Relaxed structures: Sc5Co4Ni

In Sc5Co4Ni, every Ni atom was replaced by Fe, Cu, Pd or Pt. Each began in the structure of Sc5Co4Ni, and the atoms and the lattice relaxed within its symmetry.

Sc5Co4Ni (P4/mmm), spin-polarized, relaxed in r2SCAN+rVV10:
{"group": "P4/mmm", "cell": {"a": 3.139, "c": 15.561}, "sites": [["Co", "2h", 0.5, 0.5, 0.1006], ["Co", "2h", 0.5, 0.5, 0.3025], ["Ni", "1d", 0.5, 0.5, 0.5], ["Sc", "1a", 0, 0, 0], ["Sc", "2g", 0, 0, 0.1997], ["Sc", "2g", 0, 0, 0.3987]]}

Sc5Co4Fe (P4/mmm), spin-polarized, relaxed in PBEsol:
{"group": "P4/mmm", "cell": {"a": 3.072, "c": 15.342}, "sites": [["Co", "2h", 0.5, 0.5, 0.0996], ["Co", "2h", 0.5, 0.5, 0.2982], ["Fe", "1d", 0.5, 0.5, 0.5], ["Sc", "1a", 0, 0, 0], ["Sc", "2g", 0, 0, 0.2005], ["Sc", "2g", 0, 0, 0.4013]]}

Sc5Co4Fe (P4/mmm), spin-polarized, relaxed in r2SCAN+rVV10:
{"group": "P4/mmm", "cell": {"a": 3.128, "c": 16.029}, "sites": [["Co", "2h", 0.5, 0.5, 0.0975], ["Co", "2h", 0.5, 0.5, 0.2934], ["Fe", "1d", 0.5, 0.5, 0.5], ["Sc", "1a", 0, 0, 0], ["Sc", "2g", 0, 0, 0.1941], ["Sc", "2g", 0, 0, 0.3885]]}

Sc5Co4Pd (P4/mmm), relaxed in r2SCAN+rVV10 (doubtful: the cells may be in different spin or electronic states, so their differences needn't come from the stated change):
{"group": "P4/mmm", "cell": {"a": 3.077, "c": 16.163}, "sites": [["Co", "2h", 0.5, 0.5, 0.0966], ["Co", "2h", 0.5, 0.5, 0.2916], ["Pd", "1d", 0.5, 0.5, 0.5], ["Sc", "1a", 0, 0, 0], ["Sc", "2g", 0, 0, 0.1929], ["Sc", "2g", 0, 0, 0.3868]]}

Sc5Co4Pt (P4/mmm), spin-polarized, relaxed in PBEsol:
{"group": "P4/mmm", "cell": {"a": 3.117, "c": 15.586}, "sites": [["Co", "2h", 0.5, 0.5, 0.098], ["Co", "2h", 0.5, 0.5, 0.2959], ["Pt", "1d", 0.5, 0.5, 0.5], ["Sc", "1a", 0, 0, 0], ["Sc", "2g", 0, 0, 0.1958], ["Sc", "2g", 0, 0, 0.3905]]}

Sc5Co4Pt (P4/mmm), spin-polarized, relaxed in r2SCAN+rVV10:
{"group": "P4/mmm", "cell": {"a": 3.168, "c": 15.727}, "sites": [["Co", "2h", 0.5, 0.5, 0.0992], ["Co", "2h", 0.5, 0.5, 0.2985], ["Pt", "1d", 0.5, 0.5, 0.5], ["Sc", "1a", 0, 0, 0], ["Sc", "2g", 0, 0, 0.1968], ["Sc", "2g", 0, 0, 0.3923]]}

Sc5Co4Pt (P4/mmm), spin-polarized, relaxed in HSE06:
{"group": "P4/mmm", "cell": {"a": 3.227, "c": 16.076}, "sites": [["Co", "2h", 0.5, 0.5, 0.1003], ["Co", "2h", 0.5, 0.5, 0.3011], ["Pt", "1d", 0.5, 0.5, 0.5], ["Sc", "1a", 0, 0, 0], ["Sc", "2g", 0, 0, 0.1991], ["Sc", "2g", 0, 0, 0.3958]]}
